Relaxed structures from a DFT study of interstitial H in Ge (Fd-3m)

They can include metastable forms, forms that only their symmetry keeps from distorting, and reference structures, such as a clean host or a free molecule. Many lattices were held, and may come from another functional.

A supercell with the defect (64 Ge and 1 H atoms, charge +1), relaxed in r2SCAN:
65
Lattice="0 0 11.3609 0 -11.3609 0 11.3609 0 0" pbc="T T T"
Ge 9.477 -2.377 0.464
Ge 0.721 -10.651 0.719
Ge 6.328 -10.587 0.68
Ge 3.54 -7.802 0.702
Ge 9.233 -7.805 0.708
Ge 0.744 -5.003 0.695
Ge 6.389 -4.982 0.719
Ge 3.545 -2.132 0.708
H 8.52 -1.417 1.416
Ge 4.937 -9.196 2.146
Ge 10.653 -9.22 2.12
Ge 2.14 -6.4 2.137
Ge 7.809 -6.397 2.131
Ge 4.961 -3.551 2.121
Ge 2.137 -0.709 2.131
Ge 10.714 -3.612 2.161
Ge 7.565 -0.463 2.376
Ge 3.54 -10.645 3.556
Ge 9.264 -10.59 3.613
Ge 0.711 -7.811 3.55
Ge 6.385 -7.8 3.557
Ge 3.552 -4.971 3.55
Ge 9.221 -4.982 3.551
Ge 6.329 -2.161 3.614
Ge 0.722 -2.121 3.552
Ge 2.124 -9.225 4.976
Ge 7.796 -9.199 5.002
Ge 4.966 -6.383 4.977
Ge 10.651 -6.391 4.97
Ge 2.13 -3.552 4.971
Ge 7.822 -3.552 4.982
Ge 4.937 -0.695 5.003
Ge 10.654 -0.72 4.982
Ge 0.711 -10.65 6.391
Ge 6.384 -10.645 6.401
Ge 3.55 -7.81 6.391
Ge 9.237 -7.802 6.399
Ge 0.716 -4.977 6.383
Ge 6.391 -4.971 6.391
Ge 3.541 -2.138 6.399
Ge 9.234 -2.132 6.397
Ge 4.965 -9.225 7.817
Ge 10.651 -9.23 7.81
Ge 2.132 -6.392 7.809
Ge 7.805 -6.399 7.802
Ge 4.97 -3.551 7.81
Ge 10.658 -3.557 7.8
Ge 2.14 -0.704 7.802
Ge 7.809 -0.709 7.804
Ge 3.551 -10.651 9.23
Ge 9.221 -10.65 9.219
Ge 0.716 -7.818 9.224
Ge 6.391 -7.811 9.23
Ge 3.558 -4.977 9.224
Ge 9.247 -5.003 9.198
Ge 0.744 -2.147 9.198
Ge 6.388 -2.121 9.219
Ge 2.13 -9.231 10.65
Ge 7.82 -9.22 10.649
Ge 10.658 -6.401 10.645
Ge 2.142 -3.557 10.645
Ge 7.779 -3.613 10.589
Ge 4.96 -0.719 10.65
Ge 10.713 -0.68 10.588
Ge 4.97 -6.391 10.65

A supercell with the defect (216 Ge and 1 H atoms, charge +1), relaxed in r2SCAN:
217
Lattice="0 0 17.0413 0 -17.0413 0 17.0413 0 0" pbc="T T T"
Ge 15.16 -2.379 0.461
Ge 0.723 -16.332 0.718
Ge 6.388 -16.329 0.709
Ge 12.001 -16.261 0.684
Ge 3.552 -13.491 0.71
Ge 9.207 -13.468 0.706
Ge 14.91 -13.477 0.712
Ge 0.714 -10.651 0.709
Ge 6.388 -10.648 0.707
Ge 12.069 -10.649 0.709
Ge 3.564 -7.824 0.703
Ge 9.23 -7.812 0.71
Ge 14.916 -7.82 0.705
Ge 0.754 -5.014 0.689
Ge 6.392 -4.974 0.709
Ge 12.07 -4.984 0.719
Ge 3.56 -2.135 0.705
Ge 9.216 -2.129 0.711
H 14.198 -1.419 1.417
Ge 4.969 -14.908 2.131
Ge 16.332 -14.898 2.121
Ge 2.131 -12.069 2.13
Ge 7.797 -12.057 2.137
Ge 13.486 -12.061 2.135
Ge 4.973 -9.233 2.133
Ge 10.647 -9.23 2.131
Ge 16.333 -9.233 2.131
Ge 2.154 -6.414 2.135
Ge 7.81 -6.391 2.13
Ge 13.492 -6.405 2.128
Ge 4.973 -3.552 2.131
Ge 10.638 -3.55 2.121
Ge 2.145 -0.712 2.129
Ge 7.801 -0.705 2.135
Ge 10.606 -14.867 2.151
Ge 16.4 -3.62 2.156
Ge 13.242 -0.462 2.379
Ge 0.711 -7.813 3.55
Ge 6.39 -7.81 3.55
Ge 3.554 -4.971 3.55
Ge 3.555 -16.329 3.552
Ge 9.211 -16.323 3.558
Ge 14.939 -16.263 3.619
Ge 0.714 -13.49 3.552
Ge 6.384 -13.486 3.553
Ge 12.063 -13.472 3.559
Ge 3.55 -10.65 3.55
Ge 9.226 -10.645 3.552
Ge 14.913 -10.648 3.552
Ge 12.069 -7.816 3.552
Ge 9.23 -4.974 3.552
Ge 14.902 -4.984 3.55
Ge 12.001 -2.156 3.621
Ge 0.724 -2.122 3.55
Ge 6.388 -2.131 3.552
Ge 2.131 -14.91 4.971
Ge 7.797 -14.9 4.981
Ge 13.472 -14.868 5.013
Ge 4.965 -12.066 4.975
Ge 10.641 -12.058 4.981
Ge 16.331 -12.068 4.972
Ge 2.129 -9.23 4.972
Ge 7.807 -9.225 4.975
Ge 13.49 -9.23 4.974
Ge 4.97 -6.39 4.972
Ge 10.651 -6.391 4.971
Ge 16.333 -6.391 4.974
Ge 2.131 -3.552 4.974
Ge 7.808 -3.55 4.971
Ge 13.5 -3.55 4.984
Ge 4.969 -0.709 4.974
Ge 10.607 -0.689 5.015
Ge 16.332 -0.719 4.984
Ge 0.715 -16.33 6.392
Ge 6.384 -16.329 6.396
Ge 12.063 -16.323 6.409
Ge 3.549 -13.49 6.392
Ge 9.226 -13.486 6.396
Ge 14.915 -13.467 6.414
Ge 0.712 -10.651 6.39
Ge 6.389 -10.649 6.391
Ge 12.069 -10.644 6.396
Ge 3.552 -7.812 6.388
Ge 9.23 -7.809 6.391
Ge 14.911 -7.812 6.391
Ge 0.711 -4.971 6.391
Ge 6.391 -4.973 6.39
Ge 12.07 -4.974 6.392
Ge 3.552 -2.13 6.391
Ge 9.207 -2.135 6.414
Ge 14.91 -2.129 6.405
Ge 4.965 -14.907 7.815
Ge 10.641 -14.9 7.824
Ge 16.331 -14.91 7.814
Ge 2.128 -12.069 7.812
Ge 7.806 -12.066 7.816
Ge 13.484 -12.057 7.825
Ge 4.969 -9.229 7.812
Ge 10.647 -9.225 7.815
Ge 16.331 -9.231 7.81
Ge 2.131 -6.392 7.808
Ge 7.809 -6.389 7.812
Ge 13.491 -6.391 7.812
Ge 4.971 -3.55 7.81
Ge 16.333 -3.552 7.816
Ge 10.65 -3.55 7.814
Ge 2.131 -0.71 7.813
Ge 7.797 -0.703 7.824
Ge 13.486 -0.705 7.82
Ge 3.55 -16.331 9.231
Ge 9.226 -16.329 9.237
Ge 14.913 -16.329 9.233
Ge 0.712 -13.492 9.23
Ge 6.389 -13.49 9.232
Ge 12.069 -13.486 9.237
Ge 3.552 -10.652 9.229
Ge 9.23 -10.649 9.232
Ge 14.915 -10.648 9.234
Ge 0.715 -7.815 9.225
Ge 6.392 -7.812 9.229
Ge 12.071 -7.81 9.231
Ge 3.555 -4.975 9.225
Ge 9.232 -4.972 9.23
Ge 14.913 -4.974 9.23
Ge 0.714 -2.131 9.23
Ge 6.388 -2.133 9.233
Ge 12.069 -2.131 9.233
Ge 2.131 -9.232 10.649
Ge 13.488 -9.234 10.648
Ge 4.972 -6.392 10.649
Ge 16.334 -6.396 10.644
Ge 2.136 -3.553 10.644
Ge 13.49 -3.552 10.648
Ge 4.974 -0.708 10.648
Ge 16.333 -0.709 10.649
Ge 2.129 -14.909 10.652
Ge 7.807 -14.907 10.656
Ge 13.49 -14.908 10.652
Ge 4.969 -12.07 10.652
Ge 10.647 -12.067 10.656
Ge 16.331 -12.072 10.651
Ge 7.809 -9.229 10.652
Ge 10.649 -6.39 10.651
Ge 7.811 -3.55 10.65
Ge 10.647 -0.709 10.651
Ge 0.711 -16.332 12.068
Ge 6.39 -16.332 12.072
Ge 12.069 -16.329 12.065
Ge 3.552 -13.493 12.069
Ge 9.23 -13.49 12.073
Ge 14.911 -13.491 12.07
Ge 0.715 -10.657 12.066
Ge 6.392 -10.653 12.069
Ge 12.071 -10.651 12.072
Ge 3.556 -7.816 12.065
Ge 9.233 -7.812 12.069
Ge 14.918 -7.825 12.056
Ge 0.721 -4.981 12.058
Ge 6.396 -4.975 12.066
Ge 12.072 -4.972 12.068
Ge 3.564 -2.137 12.057
Ge 9.23 -2.13 12.069
Ge 14.916 -2.135 12.061
Ge 4.97 -14.909 13.492
Ge 10.651 -14.911 13.49
Ge 16.333 -14.907 13.49
Ge 2.131 -12.073 13.49
Ge 7.809 -12.07 13.493
Ge 13.491 -12.069 13.491
Ge 4.972 -9.233 13.49
Ge 10.649 -9.23 13.492
Ge 16.334 -9.237 13.486
Ge 2.136 -6.396 13.486
Ge 7.812 -6.392 13.49
Ge 13.488 -6.415 13.467
Ge 4.977 -3.553 13.486
Ge 10.647 -3.552 13.489
Ge 16.339 -3.559 13.472
Ge 2.154 -0.706 13.468
Ge 7.81 -0.71 13.491
Ge 13.492 -0.712 13.476
Ge 3.554 -16.332 14.91
Ge 9.23 -16.33 14.907
Ge 14.902 -16.331 14.897
Ge 0.711 -13.49 14.911
Ge 6.391 -13.492 14.909
Ge 12.07 -13.49 14.907
Ge 3.555 -10.656 14.907
Ge 9.232 -10.652 14.909
Ge 14.913 -10.652 14.908
Ge 0.721 -7.824 14.9
Ge 6.396 -7.815 14.907
Ge 12.072 -7.814 14.91
Ge 3.564 -4.981 14.9
Ge 9.23 -4.971 14.91
Ge 14.931 -5.014 14.868
Ge 0.754 -2.151 14.867
Ge 6.392 -2.131 14.908
Ge 12.07 -2.121 14.897
Ge 2.131 -14.907 16.33
Ge 7.807 -14.91 16.332
Ge 13.5 -14.898 16.332
Ge 4.971 -12.072 16.331
Ge 10.65 -12.068 16.332
Ge 16.333 -12.065 16.33
Ge 2.136 -9.237 16.329
Ge 7.811 -9.231 16.331
Ge 13.49 -9.233 16.329
Ge 4.977 -6.396 16.329
Ge 10.647 -6.392 16.329
Ge 16.339 -6.409 16.323
Ge 2.15 -3.558 16.323
Ge 7.806 -3.552 16.329
Ge 13.464 -3.619 16.262
Ge 4.973 -0.709 16.329
Ge 10.638 -0.719 16.332
Ge 16.401 -0.684 16.261

A supercell with the defect (64 Ge and 1 H atoms, charge +1), relaxed in HSE06 with r2SCAN's correction to the forces for the k-mesh:
65
Lattice="0 0 11.3504 0 -11.3504 0 11.3504 0 0" pbc="T T T"
Ge 9.471 -2.377 0.461
Ge 0.721 -10.64 0.718
Ge 6.322 -10.577 0.677
Ge 3.538 -7.795 0.702
Ge 9.225 -7.798 0.708
Ge 0.743 -5 0.693
Ge 6.383 -4.978 0.718
Ge 3.542 -2.13 0.707
H 8.515 -1.42 1.42
Ge 4.933 -9.189 2.144
Ge 10.643 -9.211 2.119
Ge 2.138 -6.394 2.135
Ge 7.801 -6.391 2.13
Ge 4.955 -3.548 2.119
Ge 2.135 -0.708 2.13
Ge 10.705 -3.611 2.16
Ge 7.557 -0.462 2.375
Ge 0.711 -7.804 3.547
Ge 3.548 -4.967 3.547
Ge 9.213 -4.978 3.548
Ge 0.722 -2.119 3.548
Ge 3.537 -10.635 3.553
Ge 9.255 -10.578 3.611
Ge 6.379 -7.793 3.553
Ge 6.322 -2.159 3.611
Ge 2.122 -9.216 4.972
Ge 7.788 -9.189 4.999
Ge 4.961 -6.377 4.972
Ge 10.641 -6.385 4.966
Ge 2.128 -3.548 4.966
Ge 7.814 -3.548 4.978
Ge 4.933 -0.693 5
Ge 10.644 -0.719 4.978
Ge 0.712 -10.641 6.385
Ge 6.379 -10.635 6.395
Ge 3.548 -7.802 6.385
Ge 9.229 -7.795 6.393
Ge 0.715 -4.972 6.376
Ge 6.385 -4.966 6.384
Ge 3.538 -2.136 6.393
Ge 9.225 -2.13 6.391
Ge 4.96 -9.216 7.811
Ge 10.641 -9.222 7.803
Ge 2.129 -6.385 7.802
Ge 7.797 -6.393 7.794
Ge 10.647 -3.554 7.793
Ge 4.965 -3.547 7.803
Ge 2.138 -0.703 7.795
Ge 7.801 -0.708 7.798
Ge 3.548 -10.641 9.221
Ge 9.213 -10.64 9.21
Ge 0.716 -7.811 9.215
Ge 6.385 -7.804 9.221
Ge 3.554 -4.973 9.215
Ge 9.238 -4.999 9.189
Ge 0.743 -2.145 9.188
Ge 6.383 -2.119 9.21
Ge 2.128 -9.222 10.64
Ge 7.814 -9.21 10.639
Ge 4.965 -6.385 10.641
Ge 10.647 -6.395 10.635
Ge 2.139 -3.554 10.635
Ge 7.771 -3.611 10.577
Ge 4.955 -0.718 10.64
Ge 10.705 -0.678 10.577

A supercell with the defect (64 Ge and 1 H atoms, charge +1), relaxed in PBEsol with r2SCAN's correction to the forces for the k-mesh:
65
Lattice="0 0 11.4023 0 -11.4023 0 11.4023 0 0" pbc="T T T"
Ge 9.52 -2.393 0.457
Ge 0.726 -10.688 0.723
Ge 6.349 -10.625 0.678
Ge 3.554 -7.83 0.705
Ge 9.267 -7.832 0.71
Ge 0.746 -5.022 0.696
Ge 6.412 -5.002 0.723
Ge 3.557 -2.14 0.71
H 8.552 -1.425 1.425
Ge 10.692 -9.251 2.128
Ge 2.147 -6.423 2.145
Ge 7.837 -6.42 2.14
Ge 4.975 -3.565 2.128
Ge 2.145 -0.71 2.14
Ge 4.955 -9.231 2.155
Ge 10.754 -3.628 2.172
Ge 7.584 -0.457 2.393
Ge 3.553 -10.684 3.569
Ge 9.299 -10.625 3.628
Ge 0.714 -7.84 3.563
Ge 6.408 -7.829 3.569
Ge 3.564 -4.99 3.563
Ge 9.254 -5.002 3.565
Ge 6.349 -2.172 3.628
Ge 0.726 -2.128 3.565
Ge 2.131 -9.258 4.995
Ge 7.822 -9.231 5.022
Ge 4.982 -6.407 4.995
Ge 10.69 -6.413 4.99
Ge 2.137 -3.563 4.99
Ge 7.849 -3.565 5.002
Ge 4.955 -0.696 5.022
Ge 10.692 -0.723 5.002
Ge 0.714 -10.69 6.413
Ge 6.408 -10.684 6.424
Ge 3.563 -7.839 6.414
Ge 9.272 -7.83 6.423
Ge 0.719 -4.995 6.407
Ge 6.414 -4.99 6.413
Ge 3.554 -2.145 6.423
Ge 9.267 -2.14 6.42
Ge 4.982 -9.258 7.846
Ge 10.69 -9.263 7.84
Ge 2.138 -6.414 7.839
Ge 7.832 -6.423 7.83
Ge 4.987 -3.563 7.84
Ge 10.696 -3.569 7.829
Ge 2.147 -0.705 7.83
Ge 7.837 -0.71 7.832
Ge 9.281 -5.022 9.231
Ge 0.746 -2.155 9.231
Ge 3.564 -10.69 9.263
Ge 9.254 -10.688 9.251
Ge 0.719 -7.846 9.258
Ge 6.414 -7.84 9.263
Ge 3.57 -4.995 9.258
Ge 6.412 -2.128 9.251
Ge 7.805 -3.628 10.625
Ge 10.754 -0.678 10.625
Ge 2.137 -9.263 10.689
Ge 7.849 -9.251 10.687
Ge 4.987 -6.413 10.689
Ge 10.696 -6.423 10.684
Ge 2.148 -3.569 10.684
Ge 4.975 -0.723 10.687
